Relaxed structures: CuInSe2

The amount of Si in CuInSe2 was varied, by putting it in place of one In atom in cells of 32 and 16 atoms. In each cell the atoms and the lattice relaxed.

CuInSe2 (I-42d), relaxed in optB88-vdW (CP2K):
{"group": "I-42d", "cell": {"a": 5.908, "c": 11.875}, "sites": [["Cu", "4a", 0, 0, 0], ["In", "4b", 0, 0, 0.5], ["Se", "8d", 0.2199, 0.25, 0.125]]}

Si substituting for In in CuInSe2 (I-42d), 12.5% Si, relaxed in r2SCAN (VASP):
{"group": "I-4", "cell": {"a": 8.186, "c": 23.209}, "sites": [["Cu", "4e", 0, 0, 0.2476], ["Cu", "4f", 0, 0.5, 0.5001], ["Cu", "8g", 0.2433, 0.7546, 0.6226], ["In", "2a", 0, 0, 0], ["In", "2c", 0, 0.5, 0.25], ["In", "2d", 0, 0.5, 0.75], ["In", "8g", 0.2484, 0.2494, 0.6246], ["Se", "8g", 0.012, 0.747, 0.5576], ["Se", "8g", 0.0147, 0.233, 0.3121], ["Se", "8g", 0.015, 0.7355, 0.0626], ["Se", "8g", 0.018, 0.2379, 0.8142], ["Si", "2b", 0, 0, 0.5]]}

Si substituting for In in CuInSe2 (I-42d), 12.5% Si, relaxed in PBEsol (VASP):
{"group": "I-4", "cell": {"a": 8.135, "c": 23.079}, "sites": [["Cu", "4e", 0, 0, 0.2459], ["Cu", "4f", 0, 0.5, 0.0001], ["Cu", "8g", 0.2421, 0.7567, 0.6226], ["In", "2a", 0, 0, 0], ["In", "2c", 0, 0.5, 0.25], ["In", "2d", 0, 0.5, 0.75], ["In", "8g", 0.248, 0.7507, 0.3752], ["Se", "8g", 0.0132, 0.7471, 0.5571], ["Se", "8g", 0.0167, 0.2295, 0.3113], ["Se", "8g", 0.0176, 0.7332, 0.0627], ["Se", "8g", 0.0205, 0.2374, 0.815], ["Si", "2b", 0, 0, 0.5]]}

Si substituting for In in CuInSe2 (I-42d), 12.5% Si, relaxed in optB88-vdW (CP2K):
{"group": "I-4", "cell": {"a": 8.321, "c": 23.656}, "sites": [["Cu", "4e", 0, 0, 0.2453], ["Cu", "4f", 0, 0.5, 0.5001], ["Cu", "8g", 0.2409, 0.2413, 0.3778], ["In", "2a", 0, 0, 0], ["In", "2c", 0, 0.5, 0.25], ["In", "2d", 0, 0.5, 0.75], ["In", "8g", 0.2479, 0.7495, 0.375], ["Se", "8g", 0.0104, 0.7519, 0.5568], ["Se", "8g", 0.0147, 0.2307, 0.3111], ["Se", "8g", 0.0163, 0.7343, 0.0626], ["Se", "8g", 0.02, 0.2399, 0.8155], ["Si", "2b", 0, 0, 0.5]]}

Si substituting for In in CuInSe2 (I-42d), 25% Si, relaxed in r2SCAN (VASP):
16
Lattice="-2.8844 2.8856 5.7764 2.8844 -2.8856 5.7764 5.7725 5.7749 0" pbc="T T T"
Cu 0 0 0.004
In 2.886 2.887 0.012
Se 1.268 1.441 1.462
Se 4.505 4.333 1.462
Se 4.36 1.623 4.309
Se 1.413 4.152 4.309
Se -1.404 1.547 4.431
Se 7.177 4.227 4.431
Si 0 0 5.773
Cu 2.886 2.887 5.769
Se 1.549 1.381 7.126
Se 4.224 4.394 7.126
Cu 2.807 -0.021 8.659
In 0.007 2.871 8.669
In 5.765 2.904 8.669
Cu 2.966 5.796 8.659

Si substituting for In in CuInSe2 (I-42d), 25% Si, relaxed in PBEsol (VASP):
16
Lattice="-2.8671 2.8683 5.7496 2.8671 -2.8683 5.7496 5.7231 5.7256 0" pbc="T T T"
Cu 0 0 0.011
In 2.862 2.863 0.012
Se 1.233 1.434 1.458
Se 4.49 4.291 1.458
Se 4.339 1.634 4.289
Se 1.384 4.091 4.289
Se -1.394 1.554 4.425
Se 7.117 4.172 4.425
Si 0 0 5.73
Cu 2.862 2.863 5.732
Se 1.542 1.345 7.082
Se 4.181 4.38 7.082
Cu 2.777 -0.036 8.622
In 0.008 2.855 8.628
In 5.715 2.871 8.628
Cu 2.946 5.761 8.622

Si substituting for In in CuInSe2 (I-42d), 25% Si, relaxed in optB88-vdW (CP2K):
16
Lattice="-2.9322 2.935 5.8898 2.9322 -2.935 5.8898 5.8565 5.8619 0" pbc="T T T"
Cu 0 0 0.006
In 2.928 2.931 0.018
Se 1.271 1.474 1.492
Se 4.585 4.388 1.492
In 2.928 -0.008 2.949
In 2.928 5.87 2.949
Se 4.436 1.649 4.395
Se 1.42 4.213 4.395
Se -1.41 1.563 4.535
Se 7.266 4.299 4.535
Si 0 0 5.877
Cu 2.928 2.931 5.867
Se 1.546 1.378 7.252
Se 4.311 4.484 7.252
Cu 2.843 -0.014 8.833
Cu 3.013 5.876 8.833
